BaPbBO3Br (P3)

BaPbBO3Br was modelled from Pb2BO3Br (P321) by replacing 50% of the Pb by Ba in an ordered pattern.

The geometry is from r2SCAN (our DFT code, 500 eV cutoff) under symmetry constraints. Single-point runs followed with the hybrid HSE06 (our DFT code). Values from PBEsol (VASP) follow a separate relaxation.

Computing times, on virtual CPUs of a shared AMD EPYC server
Method | k-points | One run
r2SCAN (our DFT code) | 6×6×4 | 41 s on 1 CPU
PBEsol (VASP) | 6×6×4 | not given
r2SCAN (our DFT code, second run) | 6×6×4 | 28 s on 1 CPU
DSH (VASP) | 3×3×2 | not given
HSE06 (our DFT code) | 3×3×2 | 32 s on 1 CPU
One run is the wall time to compute the 7-atom cell from scratch, at fixed geometry with those k-points, plus any analysis of its bands, orbitals and charges, which differs between methods. One run of DSH (VASP) leaves out the run for its permittivity.

Spin-orbit coupling is left out of the properties listed below, though the crystal holds Pb. The formation energy's elemental references include the Br2 molecule.

Property | r2SCAN | HSE06 | PBEsol
Band gap (eV) | 4.42 | 5.20 | 3.95
Formation energy (eV/atom) | −2.387 | n/a | −2.236
Volume per atom (Å³) | 23.16 | n/a | 22.27
Mean static permittivity | 8.7 | n/a | 9.5
Bulk modulus (GPa) | n/a | n/a | 25
Harmonic-mean electron mass (m_e) | n/a | n/a | 1.367

In r2SCAN the gap is indirect; the valence edge is mainly O p. The hybrid DSH in the program VASP disagrees on the band gap, giving 6.61 eV.

At 0 K, r2SCAN finds no imaginary vibration at the zone centre, though the machine-learned potential SevenNet-0 finds it unstable, with imaginary vibration in a supercell of 56 atoms (down to 37i cm⁻¹).

The crystal is trigonal (P3). Its primitive cell in POSCAR format:
BaPbBO3Br
1.0
5.1164 0 0
-2.5582 4.4309 0
0 0 7.1522
B O Br Ba Pb
1 3 1 1 1
Direct
0 0 0.9935
0.7506 0.0358 0.999
0.9642 0.7148 0.999
0.2852 0.2494 0.999
0 0 0.4782
0.3333 0.6667 0.2228
0.6667 0.3333 0.8086

Ba has 3 Br at 3.47 and 3 O at 2.58 Å; B has 2 Br at 3.47 to 3.69 and 3 O at 1.38 Å; Pb has 3 Br at 3.78 and 3 O at 2.24 Å.